Relaxed structures: WMo2S6

One point defect at a time was put into WMo2S6: Mo vacancy (site 1 of 2); Mo vacancy (site 2 of 2). The perfect cell has 27 atoms. Its lattice was held, and the atoms relaxed.

A neutral Mo vacancy (site 1 of 2) in WMo2S6 (Cm), 27-atom cell, spin-polarized, relaxed in PBE+D3(BJ) (GPAW):
26
Lattice="-6.0683 -4.7311 -0.0593 -6.0683 4.7311 -0.0593 4.9179 0 -8.0543" pbc="T T T"
S -5.534 -1.56 -7.48
S 0.52 0 -7.455
S -5.534 1.56 -7.48
S -2.583 -3.16 -7.004
S -2.553 0 -7.025
S -2.583 3.16 -7.004
Mo -6.844 -1.545 -5.456
Mo -6.844 1.545 -5.456
Mo -0.758 0 -5.409
S -5.155 -3.141 -4.78
S -5.155 3.141 -4.78
S -5.215 0 -4.714
S -8.281 0 -4.371
S -2.177 -1.582 -4.281
S -2.177 1.582 -4.281
Mo -6.439 -3.157 -2.758
Mo -6.439 3.157 -2.758
S -4.762 -1.597 -2.054
S -10.827 0 -2.137
S -4.762 1.597 -2.054
S -7.84 -1.57 -1.671
S -7.84 1.57 -1.671
S -1.803 0 -1.585
W -6.058 -1.612 -0.091
W -6.058 1.612 -0.091
W 0.001 0 -0.006

A neutral Mo vacancy (site 2 of 2) in WMo2S6 (Cm), 27-atom cell, spin-polarized, relaxed in PBE+D3(BJ) (GPAW):
26
Lattice="-6.0683 -4.7311 -0.0593 -6.0683 4.7311 -0.0593 4.9179 0 -8.0543" pbc="T T T"
W -1.141 1.577 -8.111
S -5.543 -1.553 -7.483
S -5.594 1.577 -7.464
S 0.526 -0.024 -7.423
S -2.614 -3.154 -7.06
S -2.555 -0.014 -6.981
S -2.555 3.169 -6.981
Mo -6.814 -1.564 -5.429
Mo -0.746 -0.013 -5.37
S -5.144 -3.154 -4.773
S -5.149 -0.008 -4.755
S -5.149 3.163 -4.755
S -8.217 0.019 -4.381
S -2.149 -1.596 -4.322
S -2.178 1.577 -4.284
Mo -6.44 -0.006 -2.772
Mo -0.371 -1.571 -2.713
Mo -0.384 1.577 -2.708
S -4.77 -1.586 -2.083
S -10.838 0.008 -2.143
S -4.765 1.577 -2.082
S -7.888 -1.575 -1.665
S -1.82 -0.002 -1.606
S -7.866 1.577 -1.646
W -6.082 -4.701 -0.082
W -6.082 -1.607 -0.082
